Relaxed structures: Ge4SSe3

The amount of Sb in Ge4SSe3 was varied, by putting it in place of one Ge atom (site 1 of 4) in cells of 32, 16 and 8 atoms. In each cell the atoms and the lattice relaxed.

Sb substituting for Ge (site 1 of 4) in Ge4SSe3 (Pm), 6.25% Sb, relaxed in rev-vdW-DF2 (VASP) (doubtful):
32
Lattice="8.7074 0 0.0456 4.3537 -7.6442 0.0228 4.2998 0 -10.9454" pbc="T T T"
Sb 9.05 -5.733 -9.614
Ge 13.433 -5.733 -9.476
Ge 9.072 -1.896 -9.479
Ge 13.426 -1.926 -9.457
Se 6.503 -3.829 -9.293
Se 10.894 -3.777 -9.283
Se 6.54 -0.045 -9.306
Se 15.211 -7.638 -9.248
S 13.035 -5.733 -7.051
S 4.321 -1.917 -7.085
S 8.675 -1.905 -7.063
S 8.645 -5.733 -7.037
Ge 11.452 -7.631 -6.681
Ge 7.057 -3.807 -6.725
Ge 11.452 -3.835 -6.681
Ge 2.703 -0.015 -6.748
Ge 6.071 -5.733 -4.17
Ge 6.052 -1.906 -4.156
Ge 10.407 -5.733 -4.137
Ge 10.406 -1.916 -4.133
Se 8.661 -7.64 -3.876
Se 13.021 -7.64 -3.883
Se 4.314 -3.827 -3.929
Se 8.661 -3.826 -3.876
Se 6.475 -5.733 -1.59
Se 10.82 -5.733 -1.572
Se 2.113 -1.905 -1.615
Se 6.467 -1.917 -1.592
Ge 3.844 -3.813 -1.362
Ge 8.221 -7.641 -1.299
Ge 8.221 -3.825 -1.299
Ge 8.198 -0.009 -1.339

Sb substituting for Ge (site 1 of 4) in Ge4SSe3 (Pm), 12.5% Sb, relaxed in rev-vdW-DF2 (VASP):
16
Lattice="-4.4634 3.8146 -0.0613 4.4634 3.8146 0.0613 -0.1493 -3.8146 -10.9531" pbc="T T T"
Sb 0.147 -1.907 -9.545
Ge 0.494 1.907 -9.461
Se -2.12 -0.041 -9.375
Se 2.343 0.041 -9.314
S 0.003 1.907 -7.065
S -0.072 -1.907 -6.999
Ge -1.642 0.037 -6.784
Ge -1.642 3.778 -6.784
Ge -2.835 1.907 -4.209
Ge 1.614 1.907 -4.177
Se -0.132 -0.005 -3.952
Se -0.132 3.819 -3.952
Se -2.401 1.907 -1.668
Se 2.047 1.907 -1.616
Ge -0.664 3.824 -1.393
Ge 3.799 3.805 -1.331

Sb substituting for Ge (site 1 of 4) in Ge4SSe3 (Pm), 25% Sb, relaxed in rev-vdW-DF2 (VASP) (doubtful):
8
Lattice="0 -3.7524 0 -4.4839 0 -0.0269 -0.0653 0 -11.1655" pbc="T T T"
Sb -4.275 -1.876 -9.798
Se -2.057 0 -9.492
S -4.467 -1.876 -7.204
Ge -1.619 0 -6.856
Ge -2.785 -1.876 -4.265
Se -0.072 0 -4.02
Se -2.344 -1.876 -1.69
Ge -0.578 0 -1.444
